Relaxed structures: V4Mn5

Shear strain was applied to V4Mn5 between [001] and [100]. The strain is the decrease of the right angle between them, in hundredths of a radian. Only the atoms relaxed in the strained cells.

V4Mn5 (I4/mmm), +1.5% shear strain between [001] and [100], relaxed in r2SCAN (VASP):
{"group": "C2/m", "cell": {"a": 8.967, "b": 8.544, "c": 2.852, "beta": 107.68}, "sites": [["Mn", "2a", 0, 0, 0], ["Mn", "4g", 0, 0.3346, 0], ["Mn", "4i", 0.1654, 0.5, 0.6637], ["V", "8j", 0.1647, 0.1647, 0.6649]]}

V4Mn5 (I4/mmm), +1.5% shear strain between [001] and [100], relaxed in PBEsol (VASP):
{"group": "C2/m", "cell": {"a": 8.91, "b": 8.49, "c": 2.833, "beta": 107.68}, "sites": [["Mn", "2a", 0, 0, 0], ["Mn", "4g", 0, 0.3342, 0], ["Mn", "4i", 0.1658, 0.5, 0.6635], ["V", "8j", 0.1654, 0.1654, 0.6656]]}

V4Mn5 (I4/mmm), +3% shear strain between [001] and [100], relaxed in r2SCAN (VASP):
{"group": "C2/m", "cell": {"a": 8.927, "b": 8.544, "c": 2.852, "beta": 106.91}, "sites": [["Mn", "2a", 0, 0, 0], ["Mn", "4g", 0, 0.3346, 0], ["Mn", "4i", 0.1654, 0.5, 0.662], ["V", "8j", 0.1647, 0.1647, 0.6651]]}

V4Mn5 (I4/mmm), +3% shear strain between [001] and [100], relaxed in PBEsol (VASP):
{"group": "C2/m", "cell": {"a": 8.87, "b": 8.49, "c": 2.834, "beta": 106.9}, "sites": [["Mn", "2a", 0, 0, 0], ["Mn", "4g", 0, 0.3342, 0], ["Mn", "4i", 0.1658, 0.5, 0.6613], ["V", "8j", 0.1654, 0.1654, 0.6658]]}

V4Mn5 (I4/mmm), +4.5% shear strain between [001] and [100], relaxed in r2SCAN (VASP):
{"group": "C2/m", "cell": {"a": 8.887, "b": 8.544, "c": 2.853, "beta": 106.12}, "sites": [["Mn", "2a", 0, 0, 0], ["Mn", "4g", 0, 0.3347, 0], ["Mn", "4i", 0.1654, 0.5, 0.6604], ["V", "8j", 0.1647, 0.1647, 0.6653]]}

V4Mn5 (I4/mmm), +4.5% shear strain between [001] and [100], relaxed in PBEsol (VASP):
{"group": "C2/m", "cell": {"a": 8.83, "b": 8.49, "c": 2.834, "beta": 106.12}, "sites": [["Mn", "2a", 0, 0, 0], ["Mn", "4g", 0, 0.3343, 0], ["Mn", "4i", 0.1658, 0.5, 0.6592], ["V", "8j", 0.1654, 0.1654, 0.666]]}
